Relaxed structures: Si2CGe

Films of Si2CGe with (11-20) faces were cut to different thicknesses. Each has the bulk's composition, and bare surfaces. Indices refer to the conventional cell of the ordered crystal (R3m). The in-plane lattice was held at the bulk's, and all atoms relaxed.

The (11-20) surface of Si2CGe (R3m), 3.4 Å film, relaxed in PBE (GPAW):
8
Lattice="6.3093 -0.0014 0 -1.8926 5.6802 0 0 0 14.7229" pbc="T T F"
Ge 2.974 0.135 5.882
C 5.162 2.941 7.012
Si 3.516 2.138 7.201
Si -0.767 4.724 7.167
Si 2.569 4.978 7.522
Si 0.179 1.884 7.556
C 6.108 0.101 7.711
Ge 2.027 2.975 8.841
